Crystal record: La3Mn4Si6 (P-3m1)

The starting structure is that of Pr3Al4Si6 (P-3m1), with Al replaced by Mn, and Pr replaced by La.

VASP relaxed the atoms and the lattice in PBE, with PBE PAW potentials (Si, Mn_pv, La), a 520 eV cutoff, Gaussian smearing of 0.1 eV and 8×8×2 k-points along the computed cell's own vectors. The spins are collinear and spin–orbit coupling is left out, so no moment has an orbital part. An atom's moment is the part within a sphere round it, so the atoms' moments needn't add up to the cell's. In a test, such moments on V to Ni lay typically 0.2 to 0.4 μB from measured ordered moments. In a test, a search of spin orders like the one below ended with antiparallel spins for three in four known antiferromagnets, and with parallel ones for seven in eight ferromagnets.

Computing times, on virtual CPUs of a shared Intel Xeon server
Method | k-points | Work | Runs | Total CPU time
PBE (VASP) | 8×8×2 | 1 cell of 13 atoms, relaxed | 6 | 6 h
A total includes any relaxation, mostly from another method's geometry, and further runs for band edges, spin states, other properties or references, whose cells and meshes can differ.

The PBE formation energy is against the pure elements, each relaxed by the same method, and has no fitted corrections. In a test on known compounds, such values lay typically 0.05 eV per atom from measured enthalpies, and over 0.18 in one case of ten. It doesn't show whether the crystal is stable against other compounds.

Net spin moment of the 13-atom cell: PBE gives 8.35 μB
Formation energy: PBE gives −0.315 eV/atom
Volume: PBE gives 19.97 Å³ per atom

In PBE the state given has parallel spins, and no gap or one of under 0.1 eV. Its spins started with sizes of 4 μB on Mn. The crystal was first relaxed from a start with parallel spins, and two other patterns of signs were then tried at that geometry. The first state is the one given. The nearest other had antiparallel spins that cancel, and lay within 1 meV per atom of Mn of it, above or below. So small a difference leaves the true order open. The relaxation kept the symmetry of the atoms and their starting spins. Any distortions of under 0.02 Å were then averaged out.

The crystal is trigonal (P-3m1). Its 13-atom cell in JSON:
{"lattice_angstrom": [[4.0145, 0.0, 0.0], [-2.0072, 3.4767, 0.0], [0.0, 0.0, 18.6029]], "species": ["Si", "Si", "Si", "Si", "Si", "Si", "Mn", "Mn", "Mn", "Mn", "La", "La", "La"], "fractional": [[0.3333, 0.6667, 0.1102], [0.6667, 0.3333, 0.4999], [0.3333, 0.6667, 0.5001], [0.3333, 0.6667, 0.7294], [0.6667, 0.3333, 0.8898], [0.6667, 0.3333, 0.2706], [0.3333, 0.6667, 0.2367], [0.6667, 0.3333, 0.1447], [0.3333, 0.6667, 0.8553], [0.6667, 0.3333, 0.7633], [0.0, 0.0, 0.3811], [0.0, 0.0, 0.0], [0.0, 0.0, 0.6189]]}

Spin moments in μB, in the same order of atoms:
PBE: −0.14 0.00 0.00 −0.14 −0.14 −0.14 2.32 2.39 2.39 2.32 −0.06 −0.09 −0.06